Relaxed structures: HfO2

The amount of Y in HfO2 was varied, by putting it in place of one Hf atom in cells of 24 and 12 atoms. In each cell the atoms and the lattice relaxed.

Y substituting for Hf in HfO2 (P21/c), 12.5% Y, relaxed in PBE:
24
Lattice="4.3339 0.0169 5.2837 -5.2305 5.2164 0.0139 -5.265 -5.2502 0.0082" pbc="T T T"
O -7.642 1.348 0.122
O -2.371 1.297 0.18
O -5.669 -0.99 0.83
O -0.451 -0.957 0.77
Hf -9.227 0.191 1.119
Hf -3.967 0.205 1.11
Hf -1.721 -2.408 1.541
Hf -1.74 2.833 1.559
O -5.299 -3.592 1.783
O -5.214 1.677 1.863
O -3.229 -1.224 2.505
O -3.409 3.942 2.548
O -2.79 -4.015 2.697
O -2.845 1.294 2.8
O -1.037 3.592 3.391
O -0.949 -1.734 3.46
Y -4.451 -2.793 3.758
Hf -4.422 2.398 3.766
Hf -2.163 -0.215 4.217
Hf 3.033 -0.176 4.181
O -0.474 0.845 4.542
O -5.678 0.882 4.488
O 1.478 -1.333 5.168
O -3.702 -1.27 5.27

Y substituting for Hf in HfO2 (P21/c), 25% Y, spin-polarized, relaxed in PBE:
12
Lattice="5.3005 0.0366 0.0012 0.0368 5.2739 -0.0032 -0.9105 -0.0095 5.3208" pbc="T T T"
O 2.906 1.367 0.16
O 4.928 4.312 0.826
Hf 1.318 0.226 1.106
Hf 3.559 2.882 1.552
O 0 1.682 1.762
O 1.968 4.06 2.518
O 2.507 1.281 2.738
O 4.24 3.592 3.438
Y 0.835 2.484 3.783
Hf 3.121 5.119 4.218
O -0.448 0.791 4.528
O 1.626 4.008 5.283
